Crystal record: Mg2Pd (P-3m1)

The starting structure is a calculated one from the Alexandria database (agm002096884).

How was it computed?
We optimised the atoms and lattice with plane-wave r2SCAN in our DFT code, keeping the symmetry. For comparison we relaxed it with PBEsol (our DFT code).

Computing times, on virtual CPUs of a shared AMD EPYC server
Method | k-points | One run
r2SCAN (our DFT code) | 9×9×6 | 41 s on 1 CPU
r2SCAN (VASP) | 9×9×6 | not given
PBEsol (our DFT code) | 9×9×6 | 26 s on 1 CPU
r2SCAN+rVV10 (our DFT code) | 9×9×6 | 26 s on 1 CPU
MS1 (VASP) | 9×9×6 | not given
HSE06 (our DFT code) | 7×7×5 | 44 s on 4 CPUs
One run is the wall time to compute the 6-atom cell from scratch, at fixed geometry with those k-points, plus any analysis of its bands, orbitals and charges, which differs between methods.

The plasma energy is the unscreened one, from the bands' slopes on the Fermi surface, which was sampled on a fine grid of its own, and not on the k-mesh. It is not the plasmon's energy, which is shifted by transitions between bands. Among metals that have been measured, Drude fits to optical data mostly come within 10% of such values for simple and noble metals. They are up to about 40% lower for transition metals and their compounds, and lower still for strongly correlated ones. The mean over directions is a root mean square. The product ρλ of resistivity and mean free path follows from the Fermi surface alone, which was sampled on a fine grid of its own, and not on the k-mesh. It assumes one mean free path λ for all electrons, and gives neither ρ nor λ by itself. The smaller it is, the less resistivity a thin film's or wire's surfaces add. As a guide to real films it is rough: among metals that have been measured, fits to resistivity against thickness match it for some, and are larger for most, at times tenfold. The mean over directions is a harmonic one.

What does the calculation predict?
Method | Formation energy (eV/atom) | Volume per atom (Å³) | Drude plasma energy (mean over directions), in eV | Resistivity times mean free path, ρλ (mean over directions), in 10⁻¹⁶ Ω m²
r2SCAN | −0.494 | 17.34 | 7.39 | 9.6
PBEsol | −0.474 | 17.16 | 7.24 | 9.6

It has no band gap in r2SCAN. It has none in HSE06 either. The force field EAM disagrees on the volume per atom, giving 19.41 Å³.

What is known of its stability?
At 0 K, the machine-learned potential PET-OMat-S finds it unstable, with imaginary vibration in a supercell of 48 atoms (down to 30i cm⁻¹).

Where are the atoms?
The crystal is trigonal (P-3m1). Its primitive cell in POSCAR format:
Mg2Pd
1.0
4.5799 0 0
-2.2899 3.9663 0
0 0 5.7285
Mg Pd
4 2
Direct
0 0 0
0 0 0.5
0.3333 0.6667 0.2111
0.6667 0.3333 0.7889
0.3333 0.6667 0.703
0.6667 0.3333 0.297